Relaxed structures: W5Mo3

In W5Mo3, every Mo atom was replaced by Ti, Nb or Ru. Each began in the structure of W5Mo3, and the atoms and the lattice relaxed within its symmetry.

W5Mo3 (Pm), relaxed in PBEsol:
{"group": "Pm", "cell": {"a": 5.012, "b": 5.035, "c": 5.012, "beta": 90.01}, "sites": [["Mo", "1a", 0.4991, 0, 0.7501], ["Mo", "1b", 0.5006, 0.5, 0.5005], ["Mo", "1b", 0.7502, 0.5, 0.0008], ["W", "1a", 0.4992, 0, 0.2503], ["W", "1a", 0.9993, 0, 0.9992], ["W", "1b", 0.2499, 0.5, 0.0008], ["W", "2c", 0.0009, 0.25, 0.4991]]}

W5Ti3 (Pm), relaxed in PBEsol:
{"group": "Pm", "cell": {"a": 5.007, "b": 5.064, "c": 5.014, "beta": 90.03}, "sites": [["Ti", "1a", 0.4983, 0, 0.7487], ["Ti", "1b", 0.5044, 0.5, 0.5012], ["Ti", "1b", 0.7469, 0.5, 0.006], ["W", "1a", 0.5009, 0, 0.2459], ["W", "1a", 0.9986, 0, 0.9977], ["W", "1b", 0.2408, 0.5, 0.0014], ["W", "2c", 0.0051, 0.249, 0.4996]]}

W5Nb3 (Pm), relaxed in PBEsol:
{"group": "Pm", "cell": {"a": 5.089, "b": 5.115, "c": 5.104, "beta": 90.05}, "sites": [["Nb", "1a", 0.7498, 0, 0.5024], ["Nb", "1b", 0.4952, 0.5, 0.4957], ["Nb", "1b", 0.9987, 0.5, 0.7504], ["W", "1a", 0.0056, 0, 0.0055], ["W", "1a", 0.2474, 0, 0.5042], ["W", "1b", 0.997, 0.5, 0.2454], ["W", "2c", 0.5031, 0.2486, 0.9982]]}

W5Ru3 (Pm), relaxed in PBEsol:
{"group": "Pm", "cell": {"a": 4.928, "b": 4.95, "c": 4.934, "beta": 90.41}, "sites": [["Ru", "1a", 0.5062, 0, 0.7539], ["Ru", "1b", 0.4993, 0.5, 0.5009], ["Ru", "1b", 0.7573, 0.5, 0.9994], ["W", "1a", 0.4896, 0, 0.2576], ["W", "1a", 0.9952, 0, 0.9984], ["W", "1b", 0.26, 0.5, 0.9926], ["W", "2c", 0.9962, 0.251, 0.4986]]}

W5Ru3 (Pm), held on the lattice of W5Mo3, relaxed in r2SCAN:
{"group": "Pm", "cell": {"a": 5.037, "b": 5.06, "c": 5.037, "beta": 90.02}, "sites": [["Ru", "1a", 0.5088, 0, 0.7544], ["Ru", "1b", 0.4967, 0.5, 0.5002], ["Ru", "1b", 0.7587, 0.5, 0.9981], ["W", "1a", 0.4884, 0, 0.2595], ["W", "1a", 0.9962, 0, 0.9995], ["W", "1b", 0.2617, 0.5, 0.9917], ["W", "2c", 0.9947, 0.2507, 0.4982]]}

W5Ru3 (Pm), held on the lattice of W5Mo3, relaxed in PBEsol:
{"group": "Pm", "cell": {"a": 5.012, "b": 5.035, "c": 5.012, "beta": 90.01}, "sites": [["Ru", "1a", 0.5076, 0, 0.7549], ["Ru", "1b", 0.4978, 0.5, 0.5006], ["Ru", "1b", 0.7588, 0.5, 0.9976], ["W", "1a", 0.4888, 0, 0.2593], ["W", "1a", 0.9958, 0, 0.9991], ["W", "1b", 0.2611, 0.5, 0.9917], ["W", "2c", 0.995, 0.2508, 0.4984]]}
